Relaxed structures: HfNi15Mn16

A second Hf atom was put on Ni sites at different distances from the first, in Hf-doped NiMn. All runs used one cell of 32 atoms, in which the atoms and the lattice relaxed.

HfNi15Mn16 (Fm-3m), spin-polarized, relaxed in r2SCAN:
{"group": "Fm-3m", "cell": {"a": 11.755}, "sites": [["Hf", "4a", 0, 0, 0], ["Mn", "32f", 0.1245, 0.1245, 0.3755], ["Mn", "32f", 0.1282, 0.1282, 0.1282], ["Ni", "4b", 0, 0, 0.5], ["Ni", "8c", 0.25, 0.25, 0.25], ["Ni", "24d", 0, 0.25, 0.25], ["Ni", "24e", 0, 0, 0.2526]]}

HfNi15Mn16 (Fm-3m), spin-polarized, relaxed in PBEsol:
{"group": "Fm-3m", "cell": {"a": 11.536}, "sites": [["Hf", "4a", 0, 0, 0], ["Mn", "32f", 0.1249, 0.1249, 0.3751], ["Mn", "32f", 0.1285, 0.1285, 0.1285], ["Ni", "4b", 0, 0, 0.5], ["Ni", "8c", 0.25, 0.25, 0.25], ["Ni", "24d", 0, 0.25, 0.25], ["Ni", "24e", 0, 0, 0.2527]]}

HfNi15Mn16 (Fm-3m), spin-polarized, relaxed in r2SCAN+rVV10:
{"group": "Fm-3m", "cell": {"a": 11.707}, "sites": [["Hf", "4a", 0, 0, 0], ["Mn", "32f", 0.1245, 0.1245, 0.3755], ["Mn", "32f", 0.1282, 0.1282, 0.1282], ["Ni", "4b", 0, 0, 0.5], ["Ni", "8c", 0.25, 0.25, 0.25], ["Ni", "24d", 0, 0.25, 0.25], ["Ni", "24e", 0, 0, 0.2526]]}

HfNi7Mn8 (I4/mmm), close pair, spin-polarized, relaxed in r2SCAN:
{"group": "I4/mmm", "cell": {"a": 8.419, "c": 11.792}, "sites": [["Hf", "4e", 0, 0, 0.1212], ["Mn", "8i", 0, 0.2676, 0], ["Mn", "8j", 0, 0.2463, 0.5], ["Mn", "16n", 0, 0.2577, 0.2546], ["Ni", "4e", 0, 0, 0.3741], ["Ni", "8g", 0, 0.5, 0.1256], ["Ni", "16m", 0.2486, 0.2486, 0.3744]]}

HfNi7Mn8 (I4/mmm), close pair, spin-polarized, relaxed in PBEsol:
{"group": "I4/mmm", "cell": {"a": 8.133, "c": 11.81}, "sites": [["Hf", "4e", 0, 0, 0.1284], ["Mn", "8i", 0, 0.2617, 0], ["Mn", "8j", 0, 0.2482, 0.5], ["Mn", "16n", 0, 0.2584, 0.2546], ["Ni", "4e", 0, 0, 0.3764], ["Ni", "8g", 0, 0.5, 0.1228], ["Ni", "16m", 0.2476, 0.2476, 0.3748]]}

HfNi7Mn8 (I4/mmm), close pair, spin-polarized, relaxed in r2SCAN+rVV10:
{"group": "I4/mmm", "cell": {"a": 8.385, "c": 11.743}, "sites": [["Hf", "4e", 0, 0, 0.1213], ["Mn", "8i", 0, 0.2675, 0], ["Mn", "8j", 0, 0.2465, 0.5], ["Mn", "16n", 0, 0.2578, 0.2546], ["Ni", "4e", 0, 0, 0.3742], ["Ni", "8g", 0, 0.5, 0.1256], ["Ni", "16m", 0.2486, 0.2486, 0.3745]]}

HfNi7Mn8 (Cmmm), middle pair, spin-polarized, relaxed in r2SCAN:
{"group": "Cmmm", "cell": {"a": 8.204, "b": 12.481, "c": 4.067}, "sites": [["Hf", "2d", 0, 0, 0.5], ["Mn", "4i", 0, 0.1396, 0], ["Mn", "4i", 0, 0.378, 0], ["Mn", "8q", 0.2424, 0.3702, 0.5], ["Ni", "2c", 0, 0.5, 0.5], ["Ni", "4e", 0.25, 0.25, 0], ["Ni", "4g", 0.2486, 0.5, 0], ["Ni", "4j", 0, 0.2518, 0.5]]}

HfNi7Mn8 (Cmmm), middle pair, spin-polarized, relaxed in PBEsol:
{"group": "Cmmm", "cell": {"a": 7.83, "b": 12.861, "c": 3.9}, "sites": [["Hf", "2d", 0, 0, 0.5], ["Mn", "4i", 0, 0.137, 0], ["Mn", "4i", 0, 0.3757, 0], ["Mn", "8q", 0.2393, 0.3703, 0.5], ["Ni", "2c", 0, 0.5, 0.5], ["Ni", "4e", 0.25, 0.25, 0], ["Ni", "4g", 0.2433, 0.5, 0], ["Ni", "4j", 0, 0.246, 0.5]]}

HfNi7Mn8 (Cmmm), middle pair, spin-polarized, relaxed in r2SCAN+rVV10:
{"group": "Cmmm", "cell": {"a": 8.162, "b": 12.449, "c": 4.047}, "sites": [["Hf", "2d", 0, 0, 0.5], ["Mn", "4i", 0, 0.1392, 0], ["Mn", "4i", 0, 0.3778, 0], ["Mn", "8q", 0.2424, 0.3702, 0.5], ["Ni", "2c", 0, 0.5, 0.5], ["Ni", "4e", 0.25, 0.25, 0], ["Ni", "4g", 0.2482, 0.5, 0], ["Ni", "4j", 0, 0.2515, 0.5]]}

HfNi7Mn8 (Fd-3m), far pair, spin-polarized, relaxed in r2SCAN:
{"group": "Fd-3m", "origin": 2, "cell": {"a": 11.82}, "sites": [["Hf", "8a", 0.125, 0.125, 0.125], ["Mn", "16c", 0, 0, 0], ["Mn", "16d", 0, 0, 0.5], ["Mn", "32e", 0.0039, 0.0039, 0.7461], ["Ni", "8b", 0.125, 0.125, 0.625], ["Ni", "48f", 0.1228, 0.375, 0.875]]}

HfNi7Mn8 (Fd-3m), far pair, spin-polarized, relaxed in PBEsol:
{"group": "Fd-3m", "origin": 2, "cell": {"a": 11.595}, "sites": [["Hf", "8a", 0.125, 0.125, 0.125], ["Mn", "16c", 0, 0, 0], ["Mn", "16d", 0, 0, 0.5], ["Mn", "32e", 0.0039, 0.0039, 0.7461], ["Ni", "8b", 0.125, 0.125, 0.625], ["Ni", "48f", 0.1226, 0.375, 0.875]]}

HfNi7Mn8 (Fd-3m), far pair, spin-polarized, relaxed in r2SCAN+rVV10:
{"group": "Fd-3m", "origin": 2, "cell": {"a": 11.772}, "sites": [["Hf", "8a", 0.125, 0.125, 0.125], ["Mn", "16c", 0, 0, 0], ["Mn", "16d", 0, 0, 0.5], ["Mn", "32e", 0.0038, 0.0038, 0.7462], ["Ni", "8b", 0.125, 0.125, 0.625], ["Ni", "48f", 0.1227, 0.375, 0.875]]}
